Relaxed structures: Zr2NbSe6

Sheets with different numbers of layers were taken from layered Zr2NbSe6, stacked as in the bulk. Each sheet stands free in vacuum, and its atoms and in-plane lattice relaxed.

Zr2NbSe6 (C2/m), relaxed in rVV10:
{"group": "C2/m", "cell": {"a": 16.634, "b": 3.715, "c": 7.691, "beta": 105.76}, "sites": [["Nb", "2a", 0, 0, 0], ["Se", "4i", 0.0045, 0.5, 0.7548], ["Se", "4i", 0.1647, 0, 0.587], ["Se", "4i", 0.1649, 0, 0.073], ["Zr", "4i", 0.1649, 0.5, 0.3307]]}

A sheet of Zr2NbSe6 (C2/m), 1 layer, relaxed in r2SCAN+D3(BJ):
9
Lattice="9.7689 0.0016 0 -0.6946 3.6162 0 0 0 16.2792" pbc="T T F"
Se 4.186 0.804 6.528
Se 7.045 3.228 6.535
Se 0.63 1.996 6.559
Nb 0 0 8.14
Zr 6.307 1.211 8.143
Zr 2.768 2.406 8.136
Se 2.029 0.39 9.744
Se 8.445 1.622 9.721
Se 4.888 2.814 9.751

A sheet of Zr2NbSe6 (C2/m), 1 layer, relaxed in rVV10:
9
Lattice="9.8501 -0.0001 0 -0.701 3.6497 0 0 0 16.2792" pbc="T T F"
Se 4.22 0.811 6.498
Se 0.638 2.015 6.526
Se 7.098 3.256 6.505
Nb 0 0 8.14
Zr 6.359 1.221 8.143
Zr 2.79 2.428 8.136
Se 2.051 0.394 9.774
Se 8.512 1.635 9.753
Se 4.929 2.839 9.781

A sheet of Zr2NbSe6 (C2/m), 2 layers, relaxed in r2SCAN+D3(BJ):
18
Lattice="9.7587 0.0014 0 -0.694 3.6129 0 0 0 22.6473" pbc="T T F"
Se 4.178 0.803 6.531
Se 7.04 3.225 6.541
Se 0.623 1.993 6.567
Zr 6.301 1.21 8.145
Zr 2.762 2.404 8.138
Nb 0.001 0 8.158
Se 8.428 1.619 9.731
Se 2.026 0.389 9.751
Se 4.88 2.81 9.752
Se 6.149 1.181 12.916
Se 2.793 2.41 12.896
Se 9.003 3.602 12.895
Zr 2.057 0.395 14.509
Zr 8.276 1.59 14.502
Nb 4.817 2.798 14.489
Se 4.195 0.806 16.08
Se 0.64 1.996 16.117
Se 6.843 3.188 16.107

A sheet of Zr2NbSe6 (C2/m), 2 layers, relaxed in rVV10:
18
Lattice="9.8466 -0.0004 0 -0.7009 3.6489 0 0 0 22.6473" pbc="T T F"
Se 4.213 0.809 6.487
Se 0.629 2.013 6.52
Se 7.097 3.255 6.496
Nb 0.001 0 8.145
Zr 6.357 1.221 8.13
Zr 2.784 2.427 8.124
Se 2.047 0.393 9.769
Se 8.5 1.633 9.751
Se 4.923 2.837 9.769
Se 6.208 1.193 12.896
Se 2.814 2.432 12.879
Se 9.084 3.637 12.879
Zr 2.077 0.399 14.524
Zr 8.351 1.604 14.518
Nb 4.861 2.825 14.502
Se 4.232 0.813 16.127
Se 0.649 2.016 16.16
Se 6.91 3.219 16.151
